Relaxed structures: WMoN2

The Mo and W atoms of WMoN2 were arranged in different patterns on the sites that they share. All patterns used one cell of 16 atoms with 8 of these sites, and the atoms and the lattice relaxed.

WMoN2 (Cm), relaxed in PBEsol:
{"group": "Cm", "cell": {"a": 9.83, "b": 5.679, "c": 5.673, "beta": 90.05}, "sites": [["Mo", "2a", 0.0095, 0.5, 0.0078], ["Mo", "2a", 0.4983, 0.5, 0.5129], ["Mo", "4b", 0.2555, 0.2352, 0.5081], ["N", "2a", 0.1668, 0, 0.2502], ["N", "2a", 0.1669, 0.5, 0.2794], ["N", "2a", 0.3331, 0.5, 0.7547], ["N", "2a", 0.3335, 0, 0.7791], ["N", "4b", 0.0835, 0.2489, 0.7523], ["N", "4b", 0.4171, 0.2489, 0.2518], ["W", "2a", 0.4902, 0, 0.5083], ["W", "2a", 0.4988, 0.5, 0.0125], ["W", "4b", 0.2455, 0.2632, 0.0084]]}

WMoN2 (Pnnm), relaxed in PBEsol (doubtful: the cells may differ in a second way, such as a distortion that only some of them made, so their differences needn't come from the stated change):
{"group": "Pnnm", "cell": {"a": 4.895, "b": 5.688, "c": 2.831}, "sites": [["Mo", "2c", 0, 0.5, 0], ["N", "4g", 0.1665, 0.2489, 0.5], ["W", "2a", 0, 0, 0]]}

WMoN2 (Pmma), relaxed in PBEsol (doubtful: the cells may differ in a second way, such as a distortion that only some of them made, so their differences needn't come from the stated change):
{"group": "Pmma", "cell": {"a": 5.688, "b": 2.83, "c": 4.9}, "sites": [["Mo", "2d", 0, 0.5, 0.5], ["N", "2e", 0.25, 0, 0.6709], ["N", "2f", 0.25, 0.5, 0.1623], ["W", "2a", 0, 0, 0]]}
